Sr2SnTe3 (C2/c)

Sr2SnTe3 was built from Ba2SnTe3 (C2/c) by replacing Ba by Sr.

The geometry is from HSE06 (VASP, 520 eV cutoff) under symmetry constraints. Values from r2SCAN (VASP) and the machine-learned potential PET-MAD-S 1.6 follow a separate relaxation.

Computing times, on virtual CPUs of a shared Intel Xeon server
Method | k-points | One run
HSE06 (VASP) | 3×3×2 | 7.5 min on 16 CPUs
r2SCAN (VASP) | 4×4×3 | 3.7 min on 6 CPUs
Hartree-Fock (VASP) | 2×2×2 | 6.3 min on 8 CPUs
PET-MAD-S 1.6 | n/a | under 1 s on 1 CPU
One run is the wall time to compute the 12-atom cell from scratch, at fixed geometry with those k-points, plus any analysis of its bands, orbitals and charges, which differs between methods. Semilocal runs correct the energies, forces and stresses of HSE06 (VASP) for a coarse k-mesh, and a single run's time leaves them out.

Spin-orbit coupling is left out of the properties listed below, though the crystal holds Te. The HSE06 k-mesh is coarse, which can put its gap about 0.05 eV off.

The crystal is monoclinic (C2/c). Its primitive cell in POSCAR format:
Sr2SnTe3
1.0
-3.3176 -7.4082 -0.0043
3.3176 -7.4082 -0.0043
0 2.9453 8.8705
Sn Te Sr
2 6 4
Direct
0.5211 0.4789 0.25
0.4789 0.5211 0.75
0.9747 0.0253 0.25
0.0253 0.9747 0.75
0.6623 0.6593 0.5805
0.3377 0.3407 0.4195
0.3407 0.3377 0.9195
0.6593 0.6623 0.0805
0.1659 0.1693 0.0837
0.8341 0.8307 0.9163
0.8307 0.8341 0.4163
0.1693 0.1659 0.5837

Property | HSE06 | r2SCAN | PET-MAD-S 1.6
Band gap (eV) | 1.94 | 1.80 | n/a
Formation energy (eV/atom) | −1.362 | −1.416 | −1.444
Volume per atom (Å³) | 36.33 | 36.68 | 35.91
Bulk modulus (GPa) | n/a | n/a | 34
Harmonic-mean electron mass (m_e) | n/a | 0.221 | n/a
Harmonic-mean hole mass (m_e) | n/a | 0.66 | n/a

In HSE06 the gap is nearly direct. Hartree-Fock typically makes a semiconductor's gap 5.9 eV too wide. Hartree-Fock in the program VASP disagrees on the band gap, giving 6.86 eV.

At 0 K, PET-MAD-S 1.6 finds no imaginary vibration in a supercell of 48 atoms.